Relaxed structures: Cu2HgSnS4

In Cu2HgSnS4, one Hg atom in 4 was replaced by As or Pb. All runs used one cell of 32 atoms, in which the atoms and the lattice relaxed.

Cu2HgSnS4 (I-42m), relaxed in r2SCAN0:
{"group": "I-42m", "cell": {"a": 5.587, "c": 10.897}, "sites": [["Cu", "4d", 0, 0.5, 0.25], ["Hg", "2a", 0, 0, 0], ["S", "8i", 0.2387, 0.2387, 0.3629], ["Sn", "2b", 0, 0, 0.5]]}

As substituting for Hg in Cu2HgSnS4 (I-42m), 1 in 4, spin-polarized, relaxed in r2SCAN:
{"group": "I-4m2", "cell": {"a": 7.985, "c": 21.501}, "sites": [["As", "2a", 0, 0, 0], ["Cu", "16j", 0.2465, 0.2471, 0.1245], ["Hg", "2b", 0, 0, 0.5], ["Hg", "2c", 0, 0.5, 0.25], ["Hg", "2d", 0, 0.5, 0.75], ["S", "8i", 0, 0.2379, 0.1804], ["S", "8i", 0, 0.2433, 0.6774], ["S", "8i", 0, 0.2545, 0.9312], ["S", "8i", 0, 0.2593, 0.4283], ["Sn", "4e", 0, 0, 0.2525], ["Sn", "4f", 0, 0.5, 0.001]]}

As substituting for Hg in Cu2HgSnS4 (I-42m), 1 in 4, spin-polarized, relaxed in PBEsol:
{"group": "I-4m2", "cell": {"a": 7.882, "c": 21.551}, "sites": [["As", "2a", 0, 0, 0], ["Cu", "16j", 0.2466, 0.2483, 0.1248], ["Hg", "2b", 0, 0, 0.5], ["Hg", "2c", 0, 0.5, 0.25], ["Hg", "2d", 0, 0.5, 0.75], ["S", "8i", 0, 0.2406, 0.1797], ["S", "8i", 0, 0.2462, 0.6766], ["S", "8i", 0, 0.2513, 0.9294], ["S", "8i", 0, 0.2567, 0.4277], ["Sn", "4e", 0, 0, 0.2526], ["Sn", "4f", 0, 0.5, 0.0008]]}

As substituting for Hg in Cu2HgSnS4 (I-42m), 1 in 4, spin-polarized, relaxed in r2SCAN+rVV10:
{"group": "I-4m2", "cell": {"a": 7.958, "c": 21.339}, "sites": [["As", "2a", 0, 0, 0], ["Cu", "16j", 0.2465, 0.2471, 0.1245], ["Hg", "2b", 0, 0, 0.5], ["Hg", "2c", 0, 0.5, 0.25], ["Hg", "2d", 0, 0.5, 0.75], ["S", "8i", 0, 0.2381, 0.1803], ["S", "8i", 0, 0.2437, 0.6771], ["S", "8i", 0, 0.2546, 0.931], ["S", "8i", 0, 0.2591, 0.4281], ["Sn", "4e", 0, 0, 0.2526], ["Sn", "4f", 0, 0.5, 0.0009]]}

Pb substituting for Hg in Cu2HgSnS4 (I-42m), 1 in 4, relaxed in r2SCAN:
{"group": "I-4m2", "cell": {"a": 8.01, "c": 21.698}, "sites": [["Cu", "16j", 0.2441, 0.249, 0.3739], ["Hg", "2b", 0, 0, 0.5], ["Hg", "2c", 0, 0.5, 0.25], ["Hg", "2d", 0, 0.5, 0.75], ["Pb", "2a", 0, 0, 0], ["S", "8i", 0, 0.2357, 0.6815], ["S", "8i", 0, 0.2419, 0.1787], ["S", "8i", 0, 0.2617, 0.4306], ["S", "8i", 0, 0.2766, 0.9221], ["Sn", "4e", 0, 0, 0.2477], ["Sn", "4f", 0, 0.5, 0.5024]]}

Pb substituting for Hg in Cu2HgSnS4 (I-42m), 1 in 4, relaxed in PBEsol:
{"group": "I-4m2", "cell": {"a": 7.923, "c": 21.649}, "sites": [["Cu", "16j", 0.2444, 0.249, 0.3738], ["Hg", "2b", 0, 0, 0.5], ["Hg", "2c", 0, 0.5, 0.25], ["Hg", "2d", 0, 0.5, 0.75], ["Pb", "2a", 0, 0, 0], ["S", "8i", 0, 0.2384, 0.6805], ["S", "8i", 0, 0.2443, 0.1779], ["S", "8i", 0, 0.2587, 0.4294], ["S", "8i", 0, 0.2752, 0.9213], ["Sn", "4e", 0, 0, 0.2478], ["Sn", "4f", 0, 0.5, 0.5017]]}

Pb substituting for Hg in Cu2HgSnS4 (I-42m), 1 in 4, relaxed in r2SCAN+rVV10:
{"group": "I-4m2", "cell": {"a": 7.977, "c": 21.568}, "sites": [["Cu", "16j", 0.2438, 0.2489, 0.3739], ["Hg", "2b", 0, 0, 0.5], ["Hg", "2c", 0, 0.5, 0.25], ["Hg", "2d", 0, 0.5, 0.75], ["Pb", "2a", 0, 0, 0], ["S", "8i", 0, 0.2359, 0.6813], ["S", "8i", 0, 0.2425, 0.1784], ["S", "8i", 0, 0.2613, 0.4304], ["S", "8i", 0, 0.2764, 0.9217], ["Sn", "4e", 0, 0, 0.2475], ["Sn", "4f", 0, 0.5, 0.5025]]}

Pb substituting for Hg in Cu2HgSnS4 (I-42m), 1 in 4, relaxed in r2SCAN0:
{"group": "I-4m2", "cell": {"a": 8.023, "c": 21.593}, "sites": [["Cu", "16j", 0.2433, 0.2486, 0.3739], ["Hg", "2b", 0, 0, 0.5], ["Hg", "2c", 0, 0.5, 0.25], ["Hg", "2d", 0, 0.5, 0.75], ["Pb", "2a", 0, 0, 0], ["S", "8i", 0, 0.2346, 0.6835], ["S", "8i", 0, 0.2408, 0.1805], ["S", "8i", 0, 0.2637, 0.433], ["S", "8i", 0, 0.278, 0.9235], ["Sn", "4e", 0, 0, 0.2475], ["Sn", "4f", 0, 0.5, 0.503]]}

Pb substituting for Hg in Cu2HgSnS4 (I-42m), 1 in 4, relaxed in HSE06:
{"group": "I-4m2", "cell": {"a": 8.056, "c": 21.75}, "sites": [["Cu", "16j", 0.2438, 0.2488, 0.3739], ["Hg", "2b", 0, 0, 0.5], ["Hg", "2c", 0, 0.5, 0.25], ["Hg", "2d", 0, 0.5, 0.75], ["Pb", "2a", 0, 0, 0], ["S", "8i", 0, 0.2352, 0.6832], ["S", "8i", 0, 0.241, 0.1805], ["S", "8i", 0, 0.2632, 0.4328], ["S", "8i", 0, 0.2775, 0.9238], ["Sn", "4e", 0, 0, 0.2478], ["Sn", "4f", 0, 0.5, 0.5028]]}
